Relaxed structures: C6H2B2Cl2Se4

In C6H2B2Cl2Se4, every Cl atom was replaced by F, Br or I. Each began in the structure of C6H2B2Cl2Se4, and the atoms and the lattice relaxed within its symmetry.

C6H2B2Cl2Se4 (P-1), relaxed in r2SCAN+D3(BJ) (our DFT code):
{"group": "P-1", "cell": {"a": 4.12, "b": 7.37, "c": 10.277, "alpha": 83.35, "beta": 86.83, "gamma": 81.06}, "sites": [["B", "2i", 0.2459, 0.7249, 0.298], ["C", "2i", 0.0441, 0.4919, 0.134], ["C", "2i", 0.0739, 0.6523, 0.9152], ["C", "2i", 0.1168, 0.6447, 0.049], ["Cl", "2i", 0.3412, 0.8339, 0.4296], ["H", "2i", 0.1319, 0.7699, 0.8496], ["Se", "2i", 0.1086, 0.4846, 0.3162], ["Se", "2i", 0.2633, 0.842, 0.1208]]}

C6H2B2Cl2Se4 (P-1), relaxed in r2SCAN+D3(BJ)-ATM (our DFT code):
{"group": "P-1", "cell": {"a": 4.128, "b": 7.324, "c": 10.435, "alpha": 83.31, "beta": 87.7, "gamma": 81.61}, "sites": [["B", "2i", 0.2479, 0.7223, 0.2967], ["C", "2i", 0.0422, 0.4906, 0.1324], ["C", "2i", 0.0782, 0.6533, 0.9176], ["C", "2i", 0.1193, 0.6444, 0.0499], ["Cl", "2i", 0.3447, 0.8296, 0.4279], ["H", "2i", 0.1395, 0.7717, 0.854], ["Se", "2i", 0.1046, 0.4816, 0.3125], ["Se", "2i", 0.2694, 0.8414, 0.1226]]}

C6H2B2Cl2Se4 (P-1), relaxed in rev-vdW-DF2 (CP2K):
{"group": "P-1", "cell": {"a": 4.104, "b": 7.24, "c": 10.548, "alpha": 83.13, "beta": 87.85, "gamma": 81.29}, "sites": [["B", "2i", 0.2524, 0.7191, 0.2983], ["C", "2i", 0.0413, 0.4881, 0.1321], ["C", "2i", 0.0855, 0.6556, 0.9188], ["C", "2i", 0.1251, 0.644, 0.0509], ["Cl", "2i", 0.346, 0.8275, 0.4308], ["H", "2i", 0.1528, 0.776, 0.8558], ["Se", "2i", 0.1033, 0.4746, 0.3135], ["Se", "2i", 0.2811, 0.8438, 0.1253]]}

C6H2B2F2Se4 (P-1), relaxed in rVV10 (our DFT code):
{"group": "P-1", "cell": {"a": 4.082, "b": 6.42, "c": 9.895, "alpha": 101.11, "beta": 90.55, "gamma": 96.27}, "sites": [["B", "2i", 0.2556, 0.251, 0.627], ["C", "2i", 0.0351, 0.5135, 0.8616], ["C", "2i", 0.0994, 0.3238, 0.0486], ["C", "2i", 0.1339, 0.3366, 0.9099], ["F", "2i", 0.3249, 0.1646, 0.4979], ["H", "2i", 0.1788, 0.1886, 0.0873], ["Se", "2i", 0.0852, 0.5295, 0.6706], ["Se", "2i", 0.305, 0.1092, 0.7836]]}

C6H2B2F2Se4 (P-1), relaxed in r2SCAN+D3(BJ)-ATM (our DFT code):
{"group": "P-1", "cell": {"a": 4.121, "b": 6.513, "c": 9.896, "alpha": 102.03, "beta": 90.31, "gamma": 96.15}, "sites": [["B", "2i", 0.25, 0.25, 0.6281], ["C", "2i", 0.033, 0.5106, 0.8619], ["C", "2i", 0.0989, 0.3281, 0.0477], ["C", "2i", 0.1316, 0.3379, 0.9094], ["F", "2i", 0.3212, 0.1639, 0.5003], ["H", "2i", 0.1774, 0.1962, 0.0855], ["Se", "2i", 0.079, 0.5215, 0.6728], ["Se", "2i", 0.2999, 0.1154, 0.7833]]}

C6H2B2F2Se4 (P-1), relaxed in HSE06+D3(BJ) (our DFT code):
{"group": "P-1", "cell": {"a": 4.056, "b": 6.421, "c": 9.865, "alpha": 100.51, "beta": 91.47, "gamma": 95.71}, "sites": [["B", "2i", 0.2566, 0.256, 0.6337], ["C", "2i", 0.0346, 0.5137, 0.8624], ["C", "2i", 0.1, 0.3254, 0.0499], ["C", "2i", 0.1341, 0.3382, 0.9121], ["F", "2i", 0.3289, 0.1717, 0.5076], ["H", "2i", 0.1796, 0.1911, 0.0895], ["Se", "2i", 0.084, 0.5293, 0.6746], ["Se", "2i", 0.3042, 0.116, 0.7897]]}

C6H2B2F2Se4 (P-1), relaxed in rev-vdW-DF2 (CP2K):
{"group": "P-1", "cell": {"a": 4.102, "b": 6.524, "c": 9.951, "alpha": 101.39, "beta": 91.18, "gamma": 96.54}, "sites": [["B", "2i", 0.2618, 0.2577, 0.6313], ["C", "2i", 0.0377, 0.5138, 0.8626], ["C", "2i", 0.0981, 0.3266, 0.0486], ["C", "2i", 0.135, 0.3399, 0.9109], ["F", "2i", 0.335, 0.1729, 0.5026], ["H", "2i", 0.1769, 0.1933, 0.0874], ["Se", "2i", 0.0916, 0.5306, 0.6731], ["Se", "2i", 0.3072, 0.1167, 0.7858]]}

C6H2B2Br2Se4 (P-1), held on the lattice of C6H2B2Cl2Se4, relaxed in r2SCAN+D3(BJ) (our DFT code):
{"group": "P-1", "cell": {"a": 4.117, "b": 7.358, "c": 10.291, "alpha": 83.25, "beta": 86.95, "gamma": 81.13}, "sites": [["B", "2i", 0.2521, 0.7173, 0.297], ["Br", "2i", 0.3583, 0.8325, 0.4412], ["C", "2i", 0.0464, 0.4895, 0.1334], ["C", "2i", 0.0735, 0.6539, 0.916], ["C", "2i", 0.1186, 0.6437, 0.0494], ["H", "2i", 0.1307, 0.7724, 0.851], ["Se", "2i", 0.1155, 0.478, 0.3147], ["Se", "2i", 0.2666, 0.8396, 0.1222]]}

C6H2B2Br2Se4 (P-1), held on the lattice of C6H2B2Cl2Se4, relaxed in rVV10 (our DFT code):
{"group": "P-1", "cell": {"a": 4.105, "b": 7.335, "c": 10.18, "alpha": 82.68, "beta": 86.38, "gamma": 80.72}, "sites": [["B", "2i", 0.2509, 0.7188, 0.3007], ["Br", "2i", 0.3555, 0.836, 0.4466], ["C", "2i", 0.0463, 0.489, 0.1354], ["C", "2i", 0.0731, 0.6558, 0.9134], ["C", "2i", 0.1178, 0.6451, 0.0491], ["H", "2i", 0.1297, 0.7759, 0.8463], ["Se", "2i", 0.1172, 0.4753, 0.3211], ["Se", "2i", 0.2645, 0.8451, 0.1219]]}

C6H2B2Br2Se4 (P-1), held on the lattice of C6H2B2Cl2Se4, relaxed in r2SCAN+D3(BJ)-ATM (our DFT code):
{"group": "P-1", "cell": {"a": 4.133, "b": 7.366, "c": 10.377, "alpha": 83.44, "beta": 87.33, "gamma": 81.43}, "sites": [["B", "2i", 0.2529, 0.7161, 0.2964], ["Br", "2i", 0.3598, 0.8301, 0.4405], ["C", "2i", 0.046, 0.4891, 0.1324], ["C", "2i", 0.0743, 0.6538, 0.9175], ["C", "2i", 0.1192, 0.6433, 0.05], ["H", "2i", 0.1321, 0.7723, 0.8537], ["Se", "2i", 0.1144, 0.4773, 0.3126], ["Se", "2i", 0.2686, 0.8384, 0.1233]]}

C6H2B2Br2Se4 (P-1), held on the lattice of C6H2B2Cl2Se4, relaxed in HSE06+D3(BJ) (our DFT code):
{"group": "P-1", "cell": {"a": 4.05, "b": 7.246, "c": 10.317, "alpha": 82.71, "beta": 87.5, "gamma": 81.35}, "sites": [["B", "2i", 0.2533, 0.7166, 0.2968], ["Br", "2i", 0.3581, 0.832, 0.4408], ["C", "2i", 0.0456, 0.488, 0.1331], ["C", "2i", 0.0763, 0.6565, 0.9166], ["C", "2i", 0.1205, 0.645, 0.0498], ["H", "2i", 0.1357, 0.7774, 0.852], ["Se", "2i", 0.1135, 0.4744, 0.3138], ["Se", "2i", 0.2707, 0.8421, 0.1229]]}

C6H2B2Br2Se4 (P-1), held on the lattice of C6H2B2Cl2Se4, relaxed in rev-vdW-DF2 (CP2K):
{"group": "P-1", "cell": {"a": 4.102, "b": 7.273, "c": 10.503, "alpha": 82.92, "beta": 87.94, "gamma": 81.02}, "sites": [["B", "2i", 0.2565, 0.7133, 0.2971], ["Br", "2i", 0.358, 0.8285, 0.4423], ["C", "2i", 0.0439, 0.4872, 0.1321], ["C", "2i", 0.0828, 0.6558, 0.9182], ["C", "2i", 0.1251, 0.6432, 0.0505], ["H", "2i", 0.1476, 0.7762, 0.8546], ["Se", "2i", 0.11, 0.4711, 0.3135], ["Se", "2i", 0.281, 0.8413, 0.1249]]}
